Relaxed structures: InAlAsSb

In InAlAsSb, every As atom was replaced by N or P. Each began in the structure of InAlAsSb, and the atoms and the lattice relaxed within its symmetry.

InAlAsSb (R3m), relaxed in PBEsol (VASP):
{"group": "R3m", "cell": {"a": 4.337, "c": 21.129}, "sites": [["Al", "3a", 0, 0, 0.3796], ["As", "3a", 0, 0, 0.4959], ["In", "3a", 0, 0, 0.8705], ["Sb", "3a", 0, 0, 0.0039]]}

InAlAsSb (R3m), relaxed in LDA (CP2K):
{"group": "R3m", "cell": {"a": 4.296, "c": 20.944}, "sites": [["Al", "3a", 0, 0, 0.3794], ["As", "3a", 0, 0, 0.4956], ["In", "3a", 0, 0, 0.8708], ["Sb", "3a", 0, 0, 0.0042]]}

InAlNSb (R3m), relaxed in PBEsol (VASP):
{"group": "R3m", "cell": {"a": 3.88, "c": 19.669}, "sites": [["Al", "3a", 0, 0, 0.6005], ["In", "3a", 0, 0, 0.1438], ["N", "3a", 0, 0, 0.5059], ["Sb", "3a", 0, 0, 0.9999]]}

InAlNSb (R3m), relaxed in LDA (CP2K):
{"group": "R3m", "cell": {"a": 3.857, "c": 19.4}, "sites": [["Al", "3a", 0, 0, 0.6013], ["In", "3a", 0, 0, 0.1434], ["N", "3a", 0, 0, 0.5063], ["Sb", "3a", 0, 0, 0.999]]}

InAlPSb (R3m), relaxed in PBEsol (VASP):
{"group": "R3m", "cell": {"a": 4.262, "c": 20.754}, "sites": [["Al", "3a", 0, 0, 0.6177], ["In", "3a", 0, 0, 0.1319], ["P", "3a", 0, 0, 0.504], ["Sb", "3a", 0, 0, 0.9964]]}

InAlPSb (R3m), relaxed in LDA (CP2K):
{"group": "R3m", "cell": {"a": 4.224, "c": 20.571}, "sites": [["Al", "3a", 0, 0, 0.3819], ["In", "3a", 0, 0, 0.8684], ["P", "3a", 0, 0, 0.4957], ["Sb", "3a", 0, 0, 0.004]]}

InAlPSb (R3m), held on the lattice of InAlAsSb, relaxed in PBEsol (VASP):
{"group": "R3m", "cell": {"a": 4.337, "c": 21.125}, "sites": [["Al", "3a", 0, 0, 0.3824], ["In", "3a", 0, 0, 0.8681], ["P", "3a", 0, 0, 0.4956], ["Sb", "3a", 0, 0, 0.0039]]}

InAlPSb (R3m), held on the lattice of InAlAsSb, relaxed in LDA (CP2K):
{"group": "R3m", "cell": {"a": 4.297, "c": 20.941}, "sites": [["Al", "3a", 0, 0, 0.382], ["In", "3a", 0, 0, 0.8684], ["P", "3a", 0, 0, 0.4954], ["Sb", "3a", 0, 0, 0.0042]]}
